Relaxed structures: MoIr2

Films of MoIr2 with (001) faces were cut to different thicknesses. Each has the bulk's composition, and bare surfaces. The in-plane lattice was held at the bulk's, and all atoms relaxed.

MoIr2 (I41/amd), relaxed in r2SCAN:
{"group": "I4_1/amd", "origin": 2, "cell": {"a": 3.881, "c": 23.178}, "sites": [["Ir", "8e", 0, 0.25, 0.1238], ["Ir", "8e", 0, 0.25, 0.7919], ["Mo", "8e", 0, 0.25, 0.2914]]}

MoIr2 (I41/amd), relaxed in PBEsol:
{"group": "I4_1/amd", "origin": 2, "cell": {"a": 3.863, "c": 23.088}, "sites": [["Ir", "8e", 0, 0.25, 0.124], ["Ir", "8e", 0, 0.25, 0.7918], ["Mo", "8e", 0, 0.25, 0.2917]]}

The (001) surface of MoIr2 (I41/amd), 5.8 Å film, relaxed in r2SCAN:
6
Lattice="3.8808 0 0 0 3.8808 0 0 0 16.8487" pbc="T T F"
Mo 0 1.94 6.481
Ir 1.94 0 6.591
Ir 0 0 8.424
Ir 1.94 1.94 8.424
Ir 1.94 0 10.258
Mo 0 1.94 10.368

The (001) surface of MoIr2 (I41/amd), 5.8 Å film, relaxed in PBEsol:
6
Lattice="3.8626 0 0 0 3.8626 0 0 0 16.8487" pbc="T T F"
Mo 0 1.931 6.487
Ir 1.931 0 6.598
Ir 0 0 8.424
Ir 1.931 1.931 8.424
Ir 1.931 0 10.251
Mo 0 1.931 10.362

The (001) surface of MoIr2 (I41/amd), 11.5 Å film, relaxed in r2SCAN:
12
Lattice="3.8808 0 0 0 3.8808 0 0 0 22.6206" pbc="T T F"
Mo 0 1.94 6.527
Ir 1.94 0 6.577
Ir 1.94 1.94 8.344
Ir 0 0 8.381
Ir 1.94 0 10.365
Mo 0 1.94 10.398
Mo 1.94 1.94 12.223
Ir 0 0 12.256
Ir 1.94 0 14.24
Ir 0 1.94 14.277
Ir 0 0 16.043
Mo 1.94 1.94 16.093

The (001) surface of MoIr2 (I41/amd), 11.5 Å film, relaxed in PBEsol:
12
Lattice="3.8626 0 0 0 3.8626 0 0 0 22.6206" pbc="T T F"
Mo 0 1.931 6.546
Ir 1.931 0 6.597
Ir 0 0 8.396
Ir 1.931 1.931 8.364
Ir 1.931 0 10.37
Mo 0 1.931 10.394
Mo 1.931 1.931 12.227
Ir 0 0 12.251
Ir 1.931 0 14.225
Ir 0 1.931 14.256
Ir 0 0 16.024
Mo 1.931 1.931 16.075

The (001) surface of MoIr2 (I41/amd), 17.3 Å film, relaxed in r2SCAN:
18
Lattice="3.8808 0 0 0 3.8808 0 0 0 28.3926" pbc="T T F"
Mo 0 1.94 6.509
Ir 1.94 0 6.571
Ir 1.94 1.94 8.344
Ir 0 0 8.379
Ir 1.94 0 10.345
Mo 0 1.94 10.376
Ir 0 0 12.262
Mo 1.94 1.94 12.256
Ir 1.94 0 14.168
Ir 0 1.94 14.225
Ir 0 0 16.13
Mo 1.94 1.94 16.137
Mo 1.94 0 18.017
Ir 0 1.94 18.048
Ir 0 0 20.013
Ir 1.94 1.94 20.049
Ir 0 1.94 21.822
Mo 1.94 0 21.883

The (001) surface of MoIr2 (I41/amd), 17.3 Å film, relaxed in PBEsol:
18
Lattice="3.8626 0 0 0 3.8626 0 0 0 28.3926" pbc="T T F"
Mo 0 1.931 6.538
Ir 1.931 0 6.602
Ir 0 0 8.405
Ir 1.931 1.931 8.374
Ir 1.931 0 10.362
Mo 0 1.931 10.384
Ir 0 0 12.267
Mo 1.931 1.931 12.269
Ir 1.931 0 14.172
Ir 0 1.931 14.22
Ir 0 0 16.125
Mo 1.931 1.931 16.124
Mo 1.931 0 18.009
Ir 0 1.931 18.031
Ir 0 0 19.987
Ir 1.931 1.931 20.018
Ir 0 1.931 21.791
Mo 1.931 0 21.855
